Relaxed structures: FeCoNi

In FeCoNi, every Fe atom was replaced by Mn, Cu or Pd. Each began in the structure of FeCoNi, and the atoms and the lattice relaxed within its symmetry.

FeCoNi (I4mm), spin-polarized, unstable to distortion according to a learned potential, relaxed in PBEsol (VASP):
{"group": "I4mm", "cell": {"a": 2.84, "c": 8.07}, "sites": [["Co", "2a", 0, 0, 0.6729], ["Fe", "2a", 0, 0, 0.3294], ["Ni", "2a", 0, 0, 0.9976]]}

MnCoNi (I4mm), spin-polarized, not the ground state, relaxed in PBEsol (VASP):
{"group": "I4mm", "cell": {"a": 2.808, "c": 8.264}, "sites": [["Co", "2a", 0, 0, 0.6737], ["Mn", "2a", 0, 0, 0.3294], ["Ni", "2a", 0, 0, 0.9969]]}

PdCoNi (I4mm), spin-polarized, unstable to distortion according to a learned potential, relaxed in PBEsol (VASP):
{"group": "I4mm", "cell": {"a": 2.959, "c": 8.242}, "sites": [["Co", "2a", 0, 0, 0.6513], ["Ni", "2a", 0, 0, 0.0146], ["Pd", "2a", 0, 0, 0.3341]]}

PdCoNi (I4mm), held on the lattice of FeCoNi, spin-polarized, relaxed in PBEsol (VASP):
{"group": "I4mm", "cell": {"a": 2.839, "c": 8.071}, "sites": [["Co", "2a", 0, 0, 0.6522], ["Ni", "2a", 0, 0, 0.0137], ["Pd", "2a", 0, 0, 0.3341]]}
